Crystal record: MgRuIn (Amm2)

MgRuIn was built from MgRuGa (Amm2) by replacing Ga by In.

How was it computed?
We optimised the atoms and lattice with plane-wave r2SCAN in our DFT code, keeping the symmetry. For comparison we relaxed it with the hybrid HSE06 (our DFT code), PBEsol (our DFT code) and the machine-learned potential PET-MAD-S 1.6.

Computing times, on virtual CPUs of a shared AMD EPYC server
Method | k-points | One run
r2SCAN (our DFT code) | 11×9×11 | 2 min on 1 CPU
r2SCAN (VASP) | 11×9×11 | not given
PBEsol (our DFT code) | 11×9×11 | 78 s on 1 CPU
r2SCAN+D3(BJ)-ATM (our DFT code) | 11×9×11 | 66 s on 1 CPU
HSE06 (our DFT code) | 9×7×9 | 50 s on 8 CPUs
HISS (our DFT code) | 9×7×9 | 58 s on 8 CPUs
PET-MAD-S 1.6 | n/a | under 1 s on 1 CPU
One run is the wall time to compute the 6-atom cell from scratch, at fixed geometry with those k-points, plus any analysis of its bands, orbitals and charges, which differs between methods.

HSE06 tends to make a metal's bands too wide and its moments too large, so a GGA is often nearer to measurement. The density of states is a broadened average over interpolated bands, and can be 20% or more from the value at the Fermi level itself.

Where are the atoms?
The crystal is orthorhombic, Amm2 (No. 38), with a = 4.415 Å, b = 3.362 Å, c = 13.761 Å. Its sites are Mg 2a (0, 0, 0.0021), 2b (1/2, 0, 0.8147); In 2a (0, 0, 0.3305), 2b (1/2, 0, 0.1316); Ru 2a (0, 0, 0.6686), 2b (1/2, 0, 0.4694).

What is known of its stability?
At 0 K, PBEsol finds no imaginary vibration at the zone centre.

What does the calculation predict?
Property | r2SCAN | HSE06 | PBEsol | PET-MAD-S 1.6
Formation energy (eV/atom) | −0.096 | −0.140 | −0.032 | −0.095
Volume per atom (Å³) | 17.02 | 16.89 | 16.78 | 17.08
Bulk modulus (GPa) | n/a | n/a | 118 | 107
Density of states at E_F (states/eV per atom) | 0.38 | 0.29 | 0.44 | n/a
Shear modulus (GPa) | n/a | n/a | 60 | 57
Debye temperature from elasticity (K) | n/a | n/a | 358 | 348
Highest phonon at Γ (cm⁻¹) | n/a | 338 | 332 | 327

It has no band gap in r2SCAN, and the states at the Fermi level are mainly Ru d. It has none in HSE06 or HISS either.